PtSiSe2TeS (P2/m)

This crystal was built from PtSiSe2Te2 (C2/m; itself made from PtTe2 by substitution) by making a 2 + 2 superlattice of Te and S (100) planes.

How was it computed?
Structure relaxed by PBE+D3(BJ) in the program VASP.

Computing times, on virtual CPUs of a shared server
Method | k-points | One run
PBE+D3(BJ) (VASP) | 9×5×3 | 5.6 min on 1 CPU
One run is the wall time to compute the 12-atom cell from scratch, at fixed geometry with those k-points, plus any analysis of its bands, orbitals and charges, which differs between methods.

The density of states is a broadened average over interpolated bands, and can be 20% or more from the value at the Fermi level itself. The formation energy's elemental references include the S8 molecule.

Where are the atoms?
The crystal is monoclinic (P2/m). Its primitive cell in JSON:
{"lattice_angstrom": [[3.5875, 0.0, 0.0], [0.0, 6.2513, -0.1129], [0.0, 0.0687, 11.3701]], "species": ["Si", "Si", "Se", "Se", "Se", "Se", "S", "S", "Te", "Te", "Pt", "Pt"], "fractional": [[0.5, 0.5, 0.0], [0.0, 0.0, 0.5], [0.0, 0.6696, 0.1211], [0.5, 0.1642, 0.6254], [0.5, 0.8358, 0.3746], [0.0, 0.3304, 0.8789], [0.0, 0.3213, 0.3975], [0.0, 0.6787, 0.6025], [0.5, 0.8211, 0.8566], [0.5, 0.1789, 0.1434], [0.0, 0.0, 0.0], [0.5, 0.5, 0.5]]}

What does the calculation predict?
Property | PBE+D3(BJ)
Formation energy (eV/atom) | −0.377
Volume per atom (Å³) | 21.25
Density of states within 0.4 eV of E_F (states/eV per atom) | 0.18

It has no band gap in PBE+D3(BJ), and the states at the Fermi level are mainly Te p and Pt d. Local-orbital optB88-vdW in the program CP2K disagrees on the volume per atom, giving 23.12 Å³.